Relaxed structures: NbRhCoGa

The amount of Sn in NbRhCoGa was varied, by putting it in place of one Ga atom in cells of 32 and 20 atoms. In each cell the atoms and the lattice relaxed.

NbRhCoGa (I-4m2), relaxed in PBEsol:
{"group": "I-4m2", "cell": {"a": 3.901, "c": 7.143}, "sites": [["Co", "2d", 0, 0.5, 0.75], ["Ga", "2b", 0, 0, 0.5], ["Nb", "2a", 0, 0, 0], ["Rh", "2c", 0, 0.5, 0.25]]}

NbRhCoGa (I-4m2), relaxed in HISS:
{"group": "I-4m2", "cell": {"a": 3.954, "c": 6.944}, "sites": [["Co", "2d", 0, 0.5, 0.75], ["Ga", "2b", 0, 0, 0.5], ["Nb", "2a", 0, 0, 0], ["Rh", "2c", 0, 0.5, 0.25]]}

NbRhCoGa (I-4m2), relaxed in HSE06:
{"group": "I-4m2", "cell": {"a": 3.941, "c": 7.046}, "sites": [["Co", "2d", 0, 0.5, 0.75], ["Ga", "2b", 0, 0, 0.5], ["Nb", "2a", 0, 0, 0], ["Rh", "2c", 0, 0.5, 0.25]]}

Sn substituting for Ga in NbRhCoGa (I-4m2), 12.5% Sn, relaxed in r2SCAN:
{"group": "I-4m2", "cell": {"a": 7.893, "c": 14.361}, "sites": [["Co", "8i", 0, 0.2481, 0.8744], ["Co", "8i", 0, 0.2542, 0.372], ["Ga", "2a", 0, 0, 0], ["Ga", "4f", 0, 0.5, 0.0014], ["Ga", "8h", 0.25, 0.25, 0.75], ["Nb", "2c", 0, 0.5, 0.25], ["Nb", "2d", 0, 0.5, 0.75], ["Nb", "4e", 0, 0, 0.2514], ["Nb", "8g", 0.244, 0.244, 0], ["Rh", "8i", 0, 0.2487, 0.1267], ["Rh", "8i", 0, 0.2558, 0.6271], ["Sn", "2b", 0, 0, 0.5]]}

Sn substituting for Ga in NbRhCoGa (I-4m2), 12.5% Sn, relaxed in PBEsol:
{"group": "I-4m2", "cell": {"a": 7.842, "c": 14.334}, "sites": [["Co", "8i", 0, 0.2481, 0.8743], ["Co", "8i", 0, 0.2542, 0.3719], ["Ga", "2a", 0, 0, 0], ["Ga", "4f", 0, 0.5, 0.0015], ["Ga", "8h", 0.25, 0.25, 0.75], ["Nb", "2c", 0, 0.5, 0.25], ["Nb", "2d", 0, 0.5, 0.75], ["Nb", "4e", 0, 0, 0.2515], ["Nb", "8g", 0.244, 0.244, 0], ["Rh", "8i", 0, 0.2487, 0.1267], ["Rh", "8i", 0, 0.256, 0.627], ["Sn", "2b", 0, 0, 0.5]]}

Sn substituting for Ga in NbRhCoGa (I-4m2), 12.5% Sn, relaxed in HISS:
{"group": "I-4m2", "cell": {"a": 7.92, "c": 14.036}, "sites": [["Co", "8i", 0, 0.2491, 0.8745], ["Co", "8i", 0, 0.2541, 0.3735], ["Ga", "2a", 0, 0, 0], ["Ga", "4f", 0, 0.5, 0.0003], ["Ga", "8h", 0.2498, 0.2502, 0.25], ["Nb", "2c", 0, 0.5, 0.25], ["Nb", "2d", 0, 0.5, 0.75], ["Nb", "4e", 0, 0, 0.2502], ["Nb", "8g", 0.2446, 0.2446, 0], ["Rh", "8i", 0, 0.2489, 0.1259], ["Rh", "8i", 0, 0.2537, 0.6266], ["Sn", "2b", 0, 0, 0.5]]}

Sn substituting for Ga in NbRhCoGa (I-4m2), 12.5% Sn, relaxed in HSE06:
{"group": "I-4m2", "cell": {"a": 7.901, "c": 14.214}, "sites": [["Co", "8i", 0, 0.2487, 0.8749], ["Co", "8i", 0, 0.2542, 0.373], ["Ga", "2a", 0, 0, 0], ["Ga", "4f", 0, 0.5, 0.0008], ["Ga", "8h", 0.2499, 0.2501, 0.25], ["Nb", "2c", 0, 0.5, 0.25], ["Nb", "2d", 0, 0.5, 0.75], ["Nb", "4e", 0, 0, 0.2506], ["Nb", "8g", 0.2443, 0.2443, 0], ["Rh", "8i", 0, 0.2488, 0.1261], ["Rh", "8i", 0, 0.2545, 0.6267], ["Sn", "2b", 0, 0, 0.5]]}

Sn substituting for Ga in NbRhCoGa (I-4m2), 20% Sn, relaxed in r2SCAN:
{"group": "I-4", "cell": {"a": 8.846, "c": 7.206}, "sites": [["Co", "2c", 0, 0.5, 0.25], ["Co", "8g", 0.1009, 0.203, 0.7565], ["Ga", "8g", 0.1031, 0.701, 0.9998], ["Nb", "2a", 0, 0, 0], ["Nb", "8g", 0.1004, 0.693, 0.5009], ["Rh", "2d", 0, 0.5, 0.75], ["Rh", "8g", 0.1016, 0.204, 0.2459], ["Sn", "2b", 0, 0, 0.5]]}

Sn substituting for Ga in NbRhCoGa (I-4m2), 20% Sn, relaxed in PBEsol:
{"group": "I-4", "cell": {"a": 8.783, "c": 7.2}, "sites": [["Co", "2d", 0, 0.5, 0.75], ["Co", "8g", 0.1009, 0.7972, 0.2435], ["Ga", "8g", 0.103, 0.2991, 0.0003], ["Nb", "2a", 0, 0, 0], ["Nb", "8g", 0.1004, 0.3069, 0.499], ["Rh", "2c", 0, 0.5, 0.25], ["Rh", "8g", 0.1017, 0.7958, 0.7541], ["Sn", "2b", 0, 0, 0.5]]}

Sn substituting for Ga in NbRhCoGa (I-4m2), 20% Sn, relaxed in HISS:
{"group": "I-4", "cell": {"a": 8.865, "c": 7.062}, "sites": [["Co", "2c", 0, 0.5, 0.25], ["Co", "8g", 0.1009, 0.2029, 0.7539], ["Ga", "8g", 0.1025, 0.701, 0.0005], ["Nb", "2a", 0, 0, 0], ["Nb", "8g", 0.1006, 0.6936, 0.5003], ["Rh", "2d", 0, 0.5, 0.75], ["Rh", "8g", 0.1009, 0.2026, 0.2466], ["Sn", "2b", 0, 0, 0.5]]}

Sn substituting for Ga in NbRhCoGa (I-4m2), 20% Sn, relaxed in HSE06:
{"group": "I-4", "cell": {"a": 8.846, "c": 7.143}, "sites": [["Co", "2c", 0, 0.5, 0.25], ["Co", "8g", 0.1008, 0.2031, 0.7556], ["Ga", "8g", 0.1029, 0.701, 0.0003], ["Nb", "2a", 0, 0, 0], ["Nb", "8g", 0.1005, 0.6931, 0.5005], ["Rh", "2d", 0, 0.5, 0.75], ["Rh", "8g", 0.1012, 0.2031, 0.2461], ["Sn", "2b", 0, 0, 0.5]]}
